Computed properties of Ta2AgCo3Ni2 (Cmmm)

This crystal was modelled from Ta2RuCo5 (Cmmm; itself made from TaCo3 by substitution) by replacing 40% of the Co by Ni in an ordered pattern, then replacing Ru by Ag.

Method
Structure relaxed by r2SCAN in our DFT code. Relaxed separately: the hybrid HSE06 (our DFT code), PBEsol (our DFT code) and the machine-learned potential MACE-MPA-0.

Computing times, on virtual CPUs of a shared AMD EPYC server
Method | k-points | One run
r2SCAN (our DFT code) | 7×7×10 | 84 s on 1 CPU
PBEsol (our DFT code) | 7×7×10 | 60 s on 1 CPU
mBEEF (VASP) | 7×7×10 | not given
r2SCAN (our DFT code, second run) | 7×7×10 | 91 s on 2 CPUs
HSE06 (our DFT code) | 6×6×8 | 50 s on 6 CPUs
HSE12s (our DFT code) | 6×6×8 | 2.9 min on 6 CPUs
MACE-MPA-0 | n/a | under 1 s on 1 CPU
PBEsol+DMFT (w2dynamics) | 10×8×8 | not given
One run is the wall time to compute the 8-atom cell from scratch, at fixed geometry with those k-points, plus any analysis of its bands, orbitals and charges, which differs between methods. DMFT's k-points and times are for primitive cells, which can have fewer atoms, and one run covers its bands and all the iterations of its loop.

The properties listed below are for a state with no moment on Co or Ni. HSE06 tends to make a metal's bands too wide and its moments too large, so a GGA is often nearer to measurement. The density of states is a broadened average over interpolated bands, and can be 20% or more from the value at the Fermi level itself.

Structure
{"space_group": "Cmmm (No. 65)", "abc_angstrom": [7.18, 7.394, 3.811], "angles": [90, 90, 90], "sites": [["Co", "2d", 0, 0, 0.5], ["Co", "4g", 0.2507, 0, 0], ["Ni", "4f", 0.25, 0.25, 0.5], ["Ag", "2c", 0, 0.5, 0.5], ["Ta", "4i", 0, 0.223, 0]]}

Stability
At 0 K, PBEsol finds no imaginary vibration at the zone centre.

Properties
Property | r2SCAN | HSE06 | PBEsol | MACE-MPA-0
Formation energy (eV/atom) | 0.005 | 0.197 | −0.147 | −0.089
Volume per atom (Å³) | 12.65 | 12.57 | 12.50 | 13.02
Bulk modulus (GPa) | 227 | n/a | 233 | 218
Density of states at E_F (states/eV per atom) | 0.31 | 0.22 | 0.34 | n/a
Shear modulus (GPa) | 111 | n/a | 114 | 101
Debye temperature from elasticity (K) | 425 | n/a | 429 | 407
Highest phonon at Γ (cm⁻¹) | n/a | 277 | 279 | 269

It has no band gap in r2SCAN. It has none in HSE06 or HSE12s either. Dynamical mean-field theory (PBEsol+DMFT in w2dynamics; U = 7.3 eV and J = 0.88 eV on Co d; U = 8.5 eV and J = 0.93 eV on Ni d) describes the paramagnet at 600 K. Such results depend on U and J. The paramagnet is a Fermi liquid. It has a mass enhancement of 1.1 and no large unscreened d moment.